Crystal record: Mg4PdBi (C2/c)

The starting structure is a calculated one from the Alexandria database (agm003755378).

The geometry is from r2SCAN (our DFT code, 500 eV cutoff) under symmetry constraints. Values from PBEsol (our DFT code) and the machine-learned potential PET-OMat-S follow a separate relaxation.

Computing times, on virtual CPUs of a shared AMD EPYC server
Method | k-points | One run
r2SCAN (our DFT code) | 5×5×6 | 1.8 min on 1 CPU
r2SCAN (GPAW) | 5×5×6 | not given
PBEsol (our DFT code) | 5×5×6 | 61 s on 1 CPU
TM (VASP) | 5×5×6 | not given
r2SCAN+SOC (our DFT code) | 5×5×6 | 63 s on 4 CPUs
HSE06 (our DFT code) | 5×5×6 | 62 s on 8 CPUs
PET-OMat-S | n/a | under 1 s on 1 CPU
One run is the wall time to compute the 12-atom cell from scratch, at fixed geometry with those k-points, plus any analysis of its bands, orbitals and charges, which differs between methods.

The density of states is a broadened average over interpolated bands, and can be 20% or more from the value at the Fermi level itself.

The crystal is monoclinic (C2/c). Its primitive cell in extended XYZ format, in Å:
12
Lattice="4.0396 -6.3417 0.075 4.0396 6.3417 0.075 -1.7593 0 5.3304" pbc="T T T"
Mg 3.918 -4.224 3.008
Mg 2.401 4.224 2.472
Mg 1.522 -4.224 5.137
Mg 4.798 4.224 0.343
Mg 4.297 -0.954 4.783
Mg 2.023 0.954 0.697
Mg 1.143 -0.954 3.362
Mg 5.177 0.954 2.118
Pd 2.72 -6.315 4.073
Pd 3.6 6.315 1.408
Bi 2.72 1.697 4.073
Bi 3.6 -1.697 1.408

At 0 K, PET-OMat-S finds it unstable against strain.

Property | r2SCAN | PBEsol | PET-OMat-S
Formation energy (eV/atom) | −0.340 | −0.344 | −0.332
Volume per atom (Å³) | 22.90 | 22.44 | 23.39
Bulk modulus (GPa) | n/a | 38 | n/a
Density of states within 0.4 eV of E_F (states/eV per atom) | 0.32 | 0.35 | n/a
Highest phonon at Γ (cm⁻¹) | n/a | 291 | 275

It has no band gap in r2SCAN. It has none in HSE06 either.